Relaxed structures: CeO2

Biaxial strain was applied to CeO2 in the (001) plane. Positive strain is tensile. The atoms and the rest of the lattice relaxed, so that the only stress is the imposed one.

CeO2 (Fm-3m), +0.75% biaxial strain in the (001) plane, relaxed in r2SCAN (VASP):
{"group": "I4/mmm", "cell": {"a": 3.872, "c": 5.412}, "sites": [["Ce", "2a", 0, 0, 0], ["O", "4d", 0, 0.5, 0.25]]}

CeO2 (Fm-3m), +0.75% biaxial strain in the (001) plane, relaxed in PBEsol (VASP):
{"group": "I4/mmm", "cell": {"a": 3.845, "c": 5.373}, "sites": [["Ce", "2a", 0, 0, 0], ["O", "4d", 0, 0.5, 0.25]]}

CeO2 (Fm-3m), +1.5% biaxial strain in the (001) plane, relaxed in r2SCAN (VASP):
{"group": "I4/mmm", "cell": {"a": 3.901, "c": 5.389}, "sites": [["Ce", "2a", 0, 0, 0], ["O", "4d", 0, 0.5, 0.25]]}

CeO2 (Fm-3m), +1.5% biaxial strain in the (001) plane, relaxed in PBEsol (VASP):
{"group": "I4/mmm", "cell": {"a": 3.874, "c": 5.35}, "sites": [["Ce", "2a", 0, 0, 0], ["O", "4d", 0, 0.5, 0.25]]}

CeO2 (Fm-3m), +2.25% biaxial strain in the (001) plane, relaxed in r2SCAN (VASP):
{"group": "I4/mmm", "cell": {"a": 3.93, "c": 5.367}, "sites": [["Ce", "2a", 0, 0, 0], ["O", "4d", 0, 0.5, 0.25]]}

CeO2 (Fm-3m), +2.25% biaxial strain in the (001) plane, relaxed in PBEsol (VASP):
{"group": "I4/mmm", "cell": {"a": 3.903, "c": 5.327}, "sites": [["Ce", "2a", 0, 0, 0], ["O", "4d", 0, 0.5, 0.25]]}

CeO2 (Fm-3m), +2.25% biaxial strain in the (001) plane, other dimensions held, relaxed in r2SCAN (VASP):
{"group": "I4/mmm", "cell": {"a": 3.93, "c": 5.435}, "sites": [["Ce", "2a", 0, 0, 0], ["O", "4d", 0, 0.5, 0.25]]}

CeO2 (Fm-3m), +2.25% biaxial strain in the (001) plane, other dimensions held, relaxed in PBEsol (VASP):
{"group": "I4/mmm", "cell": {"a": 3.903, "c": 5.398}, "sites": [["Ce", "2a", 0, 0, 0], ["O", "4d", 0, 0.5, 0.25]]}
